Relaxed structures: NaPSe3

One point defect at a time was put into NaPSe3: Na vacancy; Se vacancy (site 1 of 3); Se vacancy (site 2 of 3). The perfect cell has 30 atoms. Its lattice was held, and the atoms relaxed.

NaPSe3 (P-1), relaxed in PBEsol (VASP):
{"group": "P-1", "cell": {"a": 6.626, "b": 6.712, "c": 7.208, "alpha": 62.36, "beta": 88.55, "gamma": 65.13}, "sites": [["Na", "2i", 0.2128, 0.2565, 0.2496], ["P", "2i", 0.1694, 0.0518, 0.8502], ["Se", "2i", 0.2238, 0.7861, 0.2159], ["Se", "2i", 0.2525, 0.3582, 0.7933], ["Se", "2i", 0.3129, 0.8396, 0.688]]}

NaPSe3 (P-1), relaxed in SG4 (VASP):
{"group": "P-1", "cell": {"a": 6.517, "b": 6.72, "c": 7.231, "alpha": 64.09, "beta": 88.84, "gamma": 65.67}, "sites": [["Na", "2i", 0.201, 0.2505, 0.2581], ["P", "2i", 0.1742, 0.0459, 0.8552], ["Se", "2i", 0.2224, 0.7926, 0.2102], ["Se", "2i", 0.2631, 0.3448, 0.8056], ["Se", "2i", 0.3149, 0.8369, 0.6885]]}

A neutral Na vacancy in NaPSe3 (P-1), 30-atom cell, relaxed in PBEsol (VASP):
29
Lattice="-4.0676 2.6148 -6.1356 6.354 -3.4805 -6.399 -9.4538 -6.0815 0.0065" pbc="T T T"
P 1.052 -0.693 -11.579
Se -0.381 -2.348 -11.225
Se -2.246 -4.939 -10.59
Se -5.304 -5.399 -8.382
Se -2.464 0.498 -8.05
Na -2.416 -5.981 -7.757
Na -8.998 -5.828 -7.79
Se -1.25 -2.881 -7.641
Se 2.367 -2.016 -7.643
Se -7.81 -2.913 -7.516
Se -4.246 -1.933 -7.521
P 0.92 -3.648 -7.297
P -5.622 -3.65 -7.179
P -1.531 -3.273 -5.366
P -8.106 -3.27 -5.234
Se -2.963 -4.892 -5.002
Se 0.628 -4.074 -5.039
Se -9.495 -4.962 -4.908
Se -5.885 -3.989 -4.881
Se -12.593 -4.036 -4.772
Na 1.824 -1.164 -4.692
Na -4.573 -0.922 -4.7
Se -4.719 -7.523 -4.425
Se -1.738 -1.432 -4.239
Se -5.16 -1.987 -2.035
Na -2.323 -2.491 -1.553
Se -6.784 -4.687 -1.329
Se -0.9 0.525 -1.317
P -8.186 -6.302 -0.909

A neutral Na vacancy in NaPSe3 (P-1), 30-atom cell, relaxed in SG4 (VASP):
29
Lattice="-3.992 2.7439 -6.3091 6.2643 -3.3935 -6.4885 -9.2931 -6.1108 0.1322" pbc="T T T"
P 1.042 -0.478 -11.835
Se -0.397 -2.114 -11.49
Se -2.182 -4.803 -10.709
Se -5.165 -5.268 -8.458
Se -2.437 0.635 -8.256
Na -2.271 -5.867 -7.868
Na -8.789 -5.746 -7.876
Se 5.353 -2.862 -7.792
Se -1.227 -2.77 -7.717
Se 2.378 -1.937 -7.709
Se -7.678 -2.818 -7.577
Se -4.131 -1.818 -7.562
P 0.932 -3.554 -7.359
P -5.492 -3.541 -7.233
P -12.04 -3.6 -7.087
P -1.514 -3.166 -5.455
P -7.969 -3.193 -5.31
Se -2.928 -4.796 -5.096
Se 0.637 -3.973 -5.111
Se -9.358 -4.877 -4.99
Se -5.745 -3.901 -4.949
Se -12.366 -3.962 -4.828
Na 1.755 -1.063 -4.73
Na -4.61 -0.868 -4.713
Se -4.618 -7.489 -4.344
Se -1.733 -1.336 -4.324
Se -5.066 -1.976 -2.009
Na -2.185 -2.431 -1.596
Se -6.644 -4.743 -1.203

A neutral Se vacancy (site 1 of 3) in NaPSe3 (P-1), 30-atom cell, relaxed in PBEsol (VASP):
29
Lattice="-4.0676 2.6148 -6.1356 6.354 -3.4805 -6.399 -9.4538 -6.0815 0.0065" pbc="T T T"
P 1.096 -0.711 -11.512
Se -6.159 -7.471 -11.137
Se -0.234 -2.394 -11.104
Na -4.906 -4.575 -10.973
Se -2.055 -4.86 -10.453
Se -5.556 -5.448 -8.238
Se -1.469 -2.679 -8.128
Na -2.753 -6.217 -7.971
Se -2.349 0.426 -7.932
Na -8.848 -5.751 -7.826
Se -7.905 -2.816 -7.491
Se -4.361 -1.907 -7.485
P 0.523 -3.522 -7.322
P -5.738 -3.582 -7.16
Se 2.147 -2.072 -7.249
P -12.248 -3.745 -7.036
P -1.297 -3.306 -5.91
Se -2.599 -4.972 -5.342
P -8.149 -3.189 -5.2
Se -9.506 -4.887 -4.912
Se -5.99 -3.961 -4.888
Na -4.403 -1.042 -4.56
Se -4.628 -7.458 -4.501
Na 1.845 -1.081 -4.503
Se -1.272 -1.696 -4.449
Se -5.288 -1.992 -1.689
Na -2.346 -2.41 -1.505
Se -6.875 -4.64 -1.302
Se -0.918 0.394 -1.295

A neutral Se vacancy (site 1 of 3) in NaPSe3 (P-1), 30-atom cell, relaxed in SG4 (VASP):
29
Lattice="-3.992 2.7439 -6.3091 6.2643 -3.3935 -6.4885 -9.2931 -6.1108 0.1322" pbc="T T T"
P 1.097 -0.534 -11.732
Se -0.26 -2.183 -11.303
Na -5.021 -4.428 -11.032
Se -2.095 -4.654 -10.694
Se -5.373 -5.362 -8.253
Se -1.424 -2.56 -8.21
Se -2.314 0.58 -8.165
Na -2.479 -6.001 -8.139
Na -8.639 -5.736 -7.89
Se -7.787 -2.746 -7.596
Se -4.269 -1.78 -7.596
P 0.548 -3.431 -7.408
Se 2.192 -2.015 -7.294
P -5.614 -3.475 -7.239
P -12.037 -3.667 -7.062
P -1.252 -3.188 -6
Se -2.57 -4.833 -5.457
P -8.036 -3.076 -5.311
Se -9.333 -4.813 -4.991
Se -5.868 -3.793 -4.968
Se -12.277 -3.974 -4.778
Na -4.372 -0.945 -4.636
Se -1.223 -1.591 -4.537
Na 1.859 -0.959 -4.547
Se -4.458 -7.449 -4.376
Se -5.249 -1.983 -1.732
Na -2.313 -2.4 -1.472
Se -0.93 0.389 -1.243
Se -6.737 -4.696 -1.117

A neutral Se vacancy (site 2 of 3) in NaPSe3 (P-1), 30-atom cell, relaxed in PBEsol (VASP):
29
Lattice="-4.0676 2.6148 -6.1356 6.354 -3.4805 -6.399 -9.4538 -6.0815 0.0065" pbc="T T T"
P 1.029 -0.631 -11.509
Se -6.258 -7.484 -11.186
Se -0.376 -2.308 -11.213
Na -4.881 -4.646 -11.008
Se -1.982 -4.922 -10.605
Se -5.387 -5.596 -8.244
Se -2.853 0.461 -8.139
Na -2.513 -6.043 -7.935
Na 0.102 0.081 -7.803
Se 5.334 -2.887 -7.662
Se -1.152 -2.956 -7.647
Se -7.543 -2.772 -7.573
Se 2.345 -1.933 -7.599
P -5.356 -3.66 -7.228
P 1.012 -3.673 -7.215
P -7.985 -3.241 -5.376
P -1.508 -3.244 -5.378
Se -9.473 -4.844 -5.071
Se -2.823 -4.968 -5.006
Se -5.863 -4.019 -4.943
Se 0.674 -3.893 -4.919
Na -7.507 -7.014 -4.653
Se -2.021 -1.342 -4.495
Na -4.975 -1.132 -4.399
Se -4.636 -7.488 -4.281
Na -2.062 -2.289 -1.671
Se -5.004 -2.121 -1.709
Se -6.882 -4.776 -1.382
P -8.345 -6.337 -0.953

A neutral Se vacancy (site 2 of 3) in NaPSe3 (P-1), 30-atom cell, relaxed in SG4 (VASP):
29
Lattice="-3.992 2.7439 -6.3091 6.2643 -3.3935 -6.4885 -9.2931 -6.1108 0.1322" pbc="T T T"
P 1.01 -0.409 -11.827
Se -0.393 -2.072 -11.513
Se -6.133 -7.3 -11.344
Na -4.864 -4.489 -11.09
Se -1.932 -4.745 -10.744
Se -5.278 -5.517 -8.286
Se -2.722 0.597 -8.317
Na -2.366 -5.928 -8.04
Na -8.985 -5.754 -7.918
Se 5.26 -2.809 -7.793
Se -1.134 -2.849 -7.696
Se 2.338 -1.869 -7.679
Se -7.374 -2.703 -7.6
P 1.005 -3.591 -7.281
P -5.205 -3.608 -7.221
P -7.848 -3.152 -5.416
P -1.488 -3.162 -5.439
Se -2.799 -4.888 -5.089
Se -9.342 -4.743 -5.134
Se -5.745 -3.953 -4.955
Se 0.689 -3.827 -4.993
Na 1.815 -0.868 -4.701
Se -1.983 -1.279 -4.518
Na -4.964 -1.012 -4.41
Se -4.572 -7.42 -4.312
Na -2.007 -2.297 -1.693
Se -4.96 -2.103 -1.742
Se -6.719 -4.799 -1.243
P -8.173 -6.366 -0.839
